Crystal record: Ca3Hg3As2P (P-62m)

This crystal was built from CaHgAs (P-62m; itself made from CaAgAs by substitution) by replacing 33.3% of the As by P in an ordered pattern.

How was it computed?
The geometry is from PBEsol (VASP, 450 eV cutoff) under symmetry constraints. Values from the machine-learned potential PET-OMAD-S follow a separate relaxation.

Computing times, on virtual CPUs of a shared server
Method | k-points | One run
PBEsol (VASP) | 5×5×8 | 2.5 min on 1 CPU
PET-OMAD-S | n/a | under 1 s on 1 CPU
One run is the wall time to compute the 9-atom cell from scratch, at fixed geometry with those k-points, plus any analysis of its bands, orbitals and charges, which differs between methods.

A machine-learned potential finds that this structure, once disturbed, distorts and gains at least 7 meV per atom. The density of states is a broadened average over interpolated bands, and can be 20% or more from the value at the Fermi level itself. The formation energy's elemental references include orthorhombic P. The k-mesh alone can make changes of about 3% in the density of states, so its trend here is hardly resolved.

Where are the atoms?
Hexagonal, P-62m (No. 189), with a = 7.543 Å, c = 4.196 Å
Ca 3g (0, 0.6048, 1/2)
P 1b (0, 0, 1/2)
As 2c (1/3, 2/3, 0)
Hg 3f (0, 0.2519, 0)

What does the calculation predict?
Property | Method and value
Formation energy (eV/atom) | PBEsol gives −0.648, PET-OMAD-S gives −0.655
Volume per atom (Å³) | PBEsol gives 22.97, PET-OMAD-S gives 22.75
Density of states within 0.4 eV of E_F (states/eV per atom) | PBEsol gives 0.37

It has no band gap in PBEsol.

What is known of its stability?
At 0 K, PET-OMAD-S finds it unstable, with imaginary vibration at the zone centre (down to 44i cm⁻¹).